Relaxed structures: AuAg12Sn6

One point defect at a time was put into AuAg12Sn6: Ag interstitial; O interstitial. The perfect cell has 38 atoms. Its lattice was held, and the atoms relaxed.

AuAg12Sn6 (R-3), relaxed in r2SCAN:
{"group": "R-3", "cell": {"a": 11.934, "c": 9.356}, "sites": [["Ag", "18f", 0.0179, 0.2527, 0.0173], ["Ag", "18f", 0.0699, 0.4962, 0.1172], ["Au", "3a", 0, 0, 0], ["Sn", "18f", 0.0605, 0.1775, 0.739]]}

AuAg12Sn6 (R-3), relaxed in PBEsol:
{"group": "R-3", "cell": {"a": 11.795, "c": 9.259}, "sites": [["Ag", "18f", 0.0179, 0.2527, 0.0191], ["Ag", "18f", 0.0692, 0.4967, 0.1181], ["Au", "3a", 0, 0, 0], ["Sn", "18f", 0.0613, 0.179, 0.7395]]}

A neutral Ag interstitial in AuAg12Sn6 (R-3), 38-atom cell, relaxed in r2SCAN:
{"group": "R-3", "cell": {"a": 11.934, "c": 18.713}, "sites": [["Ag", "3a", 0, 0, 0], ["Ag", "18f", 0.0241, 0.2399, 0.7261], ["Ag", "18f", 0.0297, 0.2542, 0.2445], ["Ag", "18f", 0.0653, 0.4854, 0.1877], ["Ag", "18f", 0.0679, 0.4893, 0.697], ["Au", "6c", 0, 0, 0.2204], ["Sn", "18f", 0.0482, 0.1715, 0.3833], ["Sn", "18f", 0.0675, 0.2, 0.8798]]}

A neutral Ag interstitial in AuAg12Sn6 (R-3), 38-atom cell, relaxed in PBEsol:
{"group": "R-3", "cell": {"a": 11.795, "c": 18.519}, "sites": [["Ag", "3a", 0, 0, 0], ["Ag", "18f", 0.0185, 0.2451, 0.7311], ["Ag", "18f", 0.0232, 0.2544, 0.2438], ["Ag", "18f", 0.0645, 0.4922, 0.6936], ["Ag", "18f", 0.0649, 0.4894, 0.1878], ["Au", "6c", 0, 0, 0.2347], ["Sn", "18f", 0.0528, 0.1739, 0.382], ["Sn", "18f", 0.0666, 0.1915, 0.8784]]}

A neutral O interstitial in AuAg12Sn6 (R-3), 38-atom cell, relaxed in r2SCAN:
{"group": "R-3", "cell": {"a": 11.934, "c": 18.713}, "sites": [["Ag", "18f", 0.0204, 0.2454, 0.7216], ["Ag", "18f", 0.0238, 0.2592, 0.2536], ["Ag", "18f", 0.0532, 0.4829, 0.1871], ["Ag", "18f", 0.0872, 0.2461, 0.0307], ["Au", "6c", 0, 0, 0.2321], ["O", "3a", 0, 0, 0], ["Sn", "18f", 0.0441, 0.1672, 0.3875], ["Sn", "18f", 0.0748, 0.1949, 0.8745]]}

A neutral O interstitial in AuAg12Sn6 (R-3), 38-atom cell, relaxed in PBEsol:
{"group": "R-3", "cell": {"a": 11.795, "c": 18.519}, "sites": [["Ag", "18f", 0.0168, 0.249, 0.7276], ["Ag", "18f", 0.0183, 0.2597, 0.2522], ["Ag", "18f", 0.0544, 0.4878, 0.1874], ["Ag", "18f", 0.081, 0.5073, 0.6942], ["Au", "6c", 0, 0, 0.2468], ["O", "3a", 0, 0, 0], ["Sn", "18f", 0.0497, 0.1707, 0.3861], ["Sn", "18f", 0.0728, 0.1857, 0.8742]]}
